Relaxed structures: NbSi2

The crystal structure of NbSi2 was changed from P6422 to AlB2 type or fluorite. The composition was held, and the atoms and the lattice relaxed within each structure's symmetry.

NbSi2 (P6/mmm), unstable to distortion according to a learned potential, relaxed in PBEsol (GPAW):
{"group": "P6/mmm", "cell": {"a": 4.36, "c": 2.635}, "sites": [["Nb", "1a", 0, 0, 0], ["Si", "2d", "1/3", "2/3", 0.5]]}

NbSi2 (Fm-3m), unstable to distortion according to a learned potential, relaxed in PBEsol (GPAW):
{"group": "Fm-3m", "cell": {"a": 5.985}, "sites": [["Nb", "4a", 0, 0, 0], ["Si", "8c", 0.25, 0.25, 0.25]]}
